Relaxed structures: Hf2CoAu

Films of Hf2CoAu with (010) faces were cut to different thicknesses. Each has the bulk's composition, and bare surfaces. Indices refer to the conventional cell of the ordered crystal (P21/m). The in-plane lattice was held at the bulk's, and all atoms relaxed.

The (010) surface of Hf2CoAu (P21/m), 4.2 Å film, relaxed in r2SCAN:
8
Lattice="6.7433 -0.0065 0 -2.2493 5.055 0 0 0 15.083" pbc="T T F"
Au 0.76 3.068 6.3
Hf 2.464 0.844 6.634
Co 5.127 0.531 6.698
Hf 4.665 3.572 6.748
Hf -0.171 1.477 8.335
Hf 2.03 4.204 8.449
Co -0.633 4.517 8.385
Au 3.734 1.981 8.783

The (010) surface of Hf2CoAu (P21/m), 4.2 Å film, relaxed in PBEsol:
8
Lattice="6.6675 0 0 -2.2192 5.0243 0 0 0 15.083" pbc="T T F"
Au 0.762 3.052 6.312
Hf 2.438 0.832 6.612
Co 5.067 0.55 6.71
Hf 4.592 3.551 6.737
Hf -0.144 1.474 8.346
Co -0.619 4.474 8.373
Hf 2.01 4.192 8.471
Au 3.687 1.973 8.771

The (010) surface of Hf2CoAu (P21/m), 6.2 Å film, relaxed in r2SCAN:
12
Lattice="6.7433 -0.0065 0 -2.2493 5.055 0 0 0 17.1661" pbc="T T F"
Au 0.524 2.946 6.442
Hf 4.54 3.827 6.543
Co 5.116 0.669 6.704
Hf 2.495 0.772 6.729
Hf -0.087 1.296 8.583
Au 3.954 2.187 8.583
Hf 2.091 4.211 8.583
Co -0.708 4.346 8.583
Hf 2.495 0.772 10.437
Co 5.116 0.669 10.462
Hf 4.54 3.827 10.623
Au 0.524 2.946 10.724

The (010) surface of Hf2CoAu (P21/m), 6.2 Å film, relaxed in PBEsol:
12
Lattice="6.6675 0 0 -2.2192 5.0243 0 0 0 17.1661" pbc="T T F"
Au 0.525 2.924 6.434
Hf 4.487 3.799 6.558
Co 5.068 0.699 6.708
Hf 2.464 0.757 6.681
Hf -0.058 1.303 8.583
Au 3.877 2.153 8.583
Hf 2.061 4.2 8.583
Co -0.685 4.326 8.583
Co 5.068 0.699 10.458
Hf 2.464 0.757 10.485
Hf 4.487 3.799 10.608
Au 0.525 2.924 10.732
